Relaxed structures: HfZr2S6

Sheets with different numbers of (0001) layers were taken from layered HfZr2S6, stacked as in the bulk. Each sheet stands free in vacuum, and its atoms and in-plane lattice relaxed.

HfZr2S6 (R-3), relaxed in HSE06+D3 (VASP):
{"group": "R-3", "cell": {"a": 6.315, "c": 18.045}, "sites": [["Hf", "3a", 0, 0, 0], ["S", "18f", 0, 0.6695, 0.9204], ["Zr", "6c", 0, 0, 0.3334]]}

A sheet of HfZr2S6 (R-3), 1 layer, relaxed in HSE06+D3 (VASP):
9
Lattice="6.324 0 0 -3.162 5.4768 0 0 0 15.916" pbc="T T F"
S 2.09 0 6.521
S -1.045 1.81 6.521
S 2.117 3.667 6.521
Hf 0 0 7.958
Zr 3.162 1.826 7.958
Zr 0 3.651 7.958
S 4.234 0 9.395
S 1.045 1.81 9.395
S -2.117 3.667 9.395

A sheet of HfZr2S6 (R-3), 1 layer, relaxed in rVV10 (our DFT code):
9
Lattice="6.3981 0 0 -3.1991 5.541 0 0 0 15.916" pbc="T T F"
S 2.117 0 6.502
S -1.059 1.834 6.502
S 2.14 3.707 6.502
Hf 0 0 7.958
Zr 3.199 1.847 7.958
Zr 0 3.694 7.958
S 4.281 0 9.414
S 1.059 1.834 9.414
S -2.14 3.707 9.414

A sheet of HfZr2S6 (R-3), 1 layer, relaxed in r2SCAN+D3(BJ) (our DFT code):
9
Lattice="6.3473 0 0 -3.1736 5.4969 0 0 0 15.916" pbc="T T F"
S 2.098 0 6.519
S -1.049 1.817 6.519
S 2.125 3.68 6.519
Hf 0 0 7.958
Zr 3.174 1.832 7.958
Zr 0 3.665 7.958
S 4.249 0 9.397
S 1.049 1.817 9.397
S -2.125 3.68 9.397

A sheet of HfZr2S6 (R-3), 2 layers, relaxed in HSE06+D3 (VASP):
18
Lattice="6.3197 0 0 -3.1599 5.4731 0 0 0 21.7572" pbc="T T F"
S 2.089 0 6.411
S -1.044 1.809 6.411
S 2.115 3.664 6.411
Hf 0 0 7.848
Zr 3.16 1.824 7.849
Zr 0 3.649 7.849
S 4.231 0 9.284
S 1.044 1.809 9.284
S -2.116 3.664 9.284
S 2.116 0.016 12.473
S 5.248 1.824 12.473
S 2.116 3.633 12.473
Zr 0 0 13.909
Hf 3.16 1.824 13.91
Zr 0 3.649 13.908
S 4.204 0.015 15.347
S 1.071 1.824 15.347
S 4.204 3.633 15.347

A sheet of HfZr2S6 (R-3), 2 layers, relaxed in rVV10 (our DFT code):
18
Lattice="6.3947 0 0 -3.1974 5.538 0 0 0 21.7572" pbc="T T F"
S 2.116 0 6.493
S -1.058 1.832 6.493
S 2.139 3.706 6.493
Hf 0 0 7.949
Zr 3.197 1.846 7.949
Zr 0 3.692 7.95
S 4.278 0 9.408
S 1.058 1.833 9.408
S -2.139 3.705 9.408
S 2.139 0.013 12.35
S 5.314 1.846 12.35
S 2.139 3.679 12.35
Zr 0 0 13.808
Hf 3.197 1.846 13.808
Zr 0 3.692 13.807
S 4.255 0.014 15.264
S 1.082 1.846 15.264
S 4.255 3.678 15.264

A sheet of HfZr2S6 (R-3), 2 layers, relaxed in r2SCAN+D3(BJ) (our DFT code):
18
Lattice="6.3409 0 0 -3.1704 5.4914 0 0 0 21.7572" pbc="T T F"
S 2.096 0 6.501
S -1.048 1.815 6.501
S 2.122 3.676 6.501
Hf 0 0 7.939
Zr 3.17 1.83 7.942
Zr 0 3.661 7.942
S 4.245 0 9.379
S 1.048 1.815 9.379
S -2.123 3.677 9.379
S 2.123 0.016 12.378
S 5.266 1.831 12.378
S 2.123 3.645 12.378
Zr 0 0 13.815
Hf 3.17 1.83 13.818
Zr 0 3.661 13.815
S 4.219 0.015 15.256
S 1.074 1.83 15.256
S 4.218 3.646 15.256
